Trigonal Cu6GaSn from first principles

This crystal was built from Cu3Sn (P63/mmc) by making a 2 + 2 superlattice of Sn and Ga (0001) planes.

The geometry is from PBE (GPAW, 550 eV cutoff) under symmetry constraints. Values from the machine-learned potential SevenNet-0 follow a separate relaxation.

Computing times, on virtual CPUs of a shared server
Method | k-points | One run
PBE (GPAW) | 7×7×4 | 1.8 min on 6 CPUs
SevenNet-0 | n/a | under 1 s on 1 CPU
One run is the wall time to compute the 16-atom cell from scratch, at fixed geometry with those k-points, plus any analysis of its bands, orbitals and charges, which differs between methods.

The density of states is a broadened average over interpolated bands, and can be 20% or more from the value at the Fermi level itself.

The crystal is trigonal, P-3m1 (No. 164), with a = 5.403 Å, c = 8.696 Å. Its sites are Cu 6i (0.3251, 0.1625, 0.119), 6i (0.1614, 0.3228, 0.367); Ga 2d (1/3, 2/3, 0.122); Sn 2d (2/3, 1/3, 0.374).

At 0 K, SevenNet-0 finds no imaginary vibration in a supercell of 64 atoms.

Property | Method and value
Formation energy (eV/atom) | PBE gives −0.040, SevenNet-0 gives −0.041
Volume per atom (Å³) | PBE gives 13.74, SevenNet-0 gives 13.55
Bulk modulus (GPa) | SevenNet-0 gives 117
Density of states within 0.4 eV of E_F (states/eV per atom) | PBE gives 0.30

It has no band gap in PBE.